Relaxed structures: C48H20Cl4

Hydrostatic pressure was applied to C48H20Cl4. The atoms and the lattice relaxed at each pressure.

C48H20Cl4 (P-1), relaxed in rVV10 (our DFT code):
{"group": "P-1", "cell": {"a": 3.946, "b": 14.031, "c": 14.692, "alpha": 66.59, "beta": 86.3, "gamma": 83.9}, "sites": [["C", "2i", 0.0567, 0.1526, 0.3627], ["C", "2i", 0.0604, 0.2365, 0.27], ["C", "2i", 0.0984, 0.6669, 0.7423], ["C", "2i", 0.1041, 0.8306, 0.5578], ["C", "2i", 0.191, 0.6904, 0.0562], ["C", "2i", 0.2552, 0.715, 0.1353], ["C", "2i", 0.2675, 0.7323, 0.5663], ["C", "2i", 0.269, 0.6484, 0.6623], ["C", "2i", 0.2719, 0.588, 0.0627], ["C", "2i", 0.328, 0.0548, 0.7974], ["C", "2i", 0.339, 0.0326, 0.7122], ["C", "2i", 0.3992, 0.7116, 0.4811], ["C", "2i", 0.4004, 0.151, 0.7923], ["C", "2i", 0.4031, 0.6401, 0.2237], ["C", "2i", 0.4079, 0.5123, 0.1488], ["C", "2i", 0.4174, 0.5454, 0.6738], ["C", "2i", 0.4351, 0.1083, 0.6228], ["C", "2i", 0.4468, 0.6068, 0.4906], ["C", "2i", 0.4595, 0.6654, 0.3077], ["C", "2i", 0.4616, 0.5232, 0.5878], ["C", "2i", 0.4752, 0.5348, 0.2318], ["C", "2i", 0.4791, 0.7925, 0.3862], ["C", "2i", 0.4818, 0.5836, 0.4029], ["C", "2i", 0.4972, 0.23, 0.7011], ["Cl", "2i", 0.2035, 0.961, 0.9111], ["Cl", "2i", 0.2821, 0.2205, 0.1691], ["H", "2i", 0.0711, 0.7493, 0.9903], ["H", "2i", 0.0752, 0.6029, 0.8137], ["H", "2i", 0.0868, 0.8939, 0.4851], ["H", "2i", 0.1762, 0.7931, 0.1311], ["H", "2i", 0.1897, 0.0773, 0.3722], ["H", "2i", 0.2168, 0.5671, 0.0015], ["H", "2i", 0.2664, 0.9582, 0.7167], ["H", "2i", 0.3673, 0.1666, 0.859], ["H", "2i", 0.428, 0.0927, 0.5563], ["H", "2i", 0.4471, 0.4327, 0.154]]}

C48H20Cl4 (P-1), at 2 GPa, relaxed in rVV10 (our DFT code):
{"group": "P-1", "cell": {"a": 3.691, "b": 13.74, "c": 14.534, "alpha": 66.05, "beta": 84.21, "gamma": 87.02}, "sites": [["C", "2i", 0.0549, 0.146, 0.3651], ["C", "2i", 0.059, 0.2301, 0.2693], ["C", "2i", 0.1043, 0.6734, 0.7438], ["C", "2i", 0.1121, 0.8362, 0.5536], ["C", "2i", 0.1639, 0.6814, 0.0561], ["C", "2i", 0.2202, 0.7075, 0.1356], ["C", "2i", 0.2707, 0.5806, 0.0605], ["C", "2i", 0.2758, 0.7373, 0.5631], ["C", "2i", 0.2763, 0.6534, 0.6618], ["C", "2i", 0.3188, 0.0192, 0.7304], ["C", "2i", 0.3393, 0.0412, 0.8157], ["C", "2i", 0.3842, 0.6358, 0.2221], ["C", "2i", 0.4067, 0.7157, 0.4762], ["C", "2i", 0.4085, 0.0984, 0.6365], ["C", "2i", 0.4154, 0.5069, 0.1459], ["C", "2i", 0.4223, 0.5493, 0.6745], ["C", "2i", 0.423, 0.1416, 0.8066], ["C", "2i", 0.4465, 0.6655, 0.3038], ["C", "2i", 0.4499, 0.6086, 0.4884], ["C", "2i", 0.4656, 0.525, 0.5882], ["C", "2i", 0.47, 0.53, 0.2303], ["C", "2i", 0.4787, 0.5837, 0.4007], ["C", "2i", 0.4876, 0.7986, 0.377], ["C", "2i", 0.4928, 0.7749, 0.2898], ["Cl", "2i", 0.2455, 0.9395, 0.9347], ["Cl", "2i", 0.289, 0.2161, 0.1643], ["H", "2i", 0.0291, 0.7375, 0.9921], ["H", "2i", 0.0771, 0.6103, 0.8184], ["H", "2i", 0.0979, 0.899, 0.4789], ["H", "2i", 0.1204, 0.7836, 0.1342], ["H", "2i", 0.1929, 0.0709, 0.3751], ["H", "2i", 0.2255, 0.5582, 0.9987], ["H", "2i", 0.2315, 0.9417, 0.7388], ["H", "2i", 0.385, 0.0816, 0.5706], ["H", "2i", 0.4087, 0.1558, 0.875], ["H", "2i", 0.4672, 0.4274, 0.1492]]}

C48H20Cl4 (P-1), at 2 GPa, relaxed in r2SCAN+D3(BJ) (our DFT code):
{"group": "P-1", "cell": {"a": 3.69, "b": 13.666, "c": 14.493, "alpha": 65.99, "beta": 83.79, "gamma": 87.02}, "sites": [["C", "2i", 0.0546, 0.1475, 0.3642], ["C", "2i", 0.0561, 0.2315, 0.2687], ["C", "2i", 0.1089, 0.6725, 0.7441], ["C", "2i", 0.1121, 0.8351, 0.5543], ["C", "2i", 0.1604, 0.6813, 0.0586], ["C", "2i", 0.2179, 0.7075, 0.1376], ["C", "2i", 0.2683, 0.5806, 0.0625], ["C", "2i", 0.2776, 0.7366, 0.5636], ["C", "2i", 0.2795, 0.6528, 0.662], ["C", "2i", 0.3207, 0.0192, 0.7299], ["C", "2i", 0.3425, 0.0411, 0.8149], ["C", "2i", 0.3818, 0.636, 0.2233], ["C", "2i", 0.4073, 0.7153, 0.4766], ["C", "2i", 0.4094, 0.0986, 0.636], ["C", "2i", 0.4123, 0.5071, 0.1474], ["C", "2i", 0.4252, 0.5489, 0.6742], ["C", "2i", 0.4273, 0.1414, 0.8058], ["C", "2i", 0.4442, 0.6656, 0.3046], ["C", "2i", 0.45, 0.6085, 0.4886], ["C", "2i", 0.4672, 0.5249, 0.588], ["C", "2i", 0.4676, 0.5303, 0.2312], ["C", "2i", 0.4772, 0.5838, 0.401], ["C", "2i", 0.4859, 0.7985, 0.3775], ["C", "2i", 0.49, 0.7749, 0.2905], ["Cl", "2i", 0.2466, 0.9399, 0.9334], ["Cl", "2i", 0.285, 0.2181, 0.1639], ["H", "2i", 0.0245, 0.7369, 0.9955], ["H", "2i", 0.0831, 0.6093, 0.8185], ["H", "2i", 0.0968, 0.8973, 0.4797], ["H", "2i", 0.1179, 0.7832, 0.1367], ["H", "2i", 0.1943, 0.073, 0.3738], ["H", "2i", 0.2227, 0.5582, 0.0012], ["H", "2i", 0.2319, 0.9418, 0.7386], ["H", "2i", 0.3845, 0.0825, 0.5702], ["H", "2i", 0.4136, 0.1554, 0.8739], ["H", "2i", 0.4626, 0.4276, 0.1511]]}

C48H20Cl4 (P-1), at 2 GPa, relaxed in SCAN+rVV10 (VASP):
{"group": "P-1", "cell": {"a": 3.667, "b": 13.621, "c": 14.445, "alpha": 66.06, "beta": 83.72, "gamma": 87.23}, "sites": [["C", "2i", 0.0595, 0.1464, 0.3646], ["C", "2i", 0.0615, 0.2304, 0.2688], ["C", "2i", 0.1052, 0.6736, 0.7443], ["C", "2i", 0.1093, 0.836, 0.5539], ["C", "2i", 0.1624, 0.68, 0.0577], ["C", "2i", 0.2193, 0.7066, 0.1368], ["C", "2i", 0.2722, 0.5793, 0.0616], ["C", "2i", 0.2751, 0.7373, 0.5633], ["C", "2i", 0.2766, 0.6536, 0.662], ["C", "2i", 0.3162, 0.0187, 0.7304], ["C", "2i", 0.3383, 0.0406, 0.8158], ["C", "2i", 0.3835, 0.6353, 0.2227], ["C", "2i", 0.405, 0.7157, 0.4762], ["C", "2i", 0.4081, 0.0982, 0.6365], ["C", "2i", 0.4169, 0.506, 0.1466], ["C", "2i", 0.4223, 0.5495, 0.6744], ["C", "2i", 0.4262, 0.1409, 0.8068], ["C", "2i", 0.4439, 0.6654, 0.304], ["C", "2i", 0.4485, 0.6086, 0.4885], ["C", "2i", 0.4659, 0.5252, 0.5882], ["C", "2i", 0.4706, 0.5294, 0.2308], ["C", "2i", 0.477, 0.5837, 0.4007], ["C", "2i", 0.4849, 0.7988, 0.3769], ["C", "2i", 0.4897, 0.7751, 0.2898], ["Cl", "2i", 0.2395, 0.9392, 0.934], ["Cl", "2i", 0.2915, 0.217, 0.1641], ["H", "2i", 0.0256, 0.7356, 0.9943], ["H", "2i", 0.0789, 0.6105, 0.8191], ["H", "2i", 0.0953, 0.8984, 0.4789], ["H", "2i", 0.1178, 0.7825, 0.1359], ["H", "2i", 0.2001, 0.0717, 0.3743], ["H", "2i", 0.2251, 0.9411, 0.739], ["H", "2i", 0.2268, 0.5565, 0.0001], ["H", "2i", 0.3835, 0.082, 0.5703], ["H", "2i", 0.4128, 0.1548, 0.8755], ["H", "2i", 0.468, 0.4262, 0.1502]]}
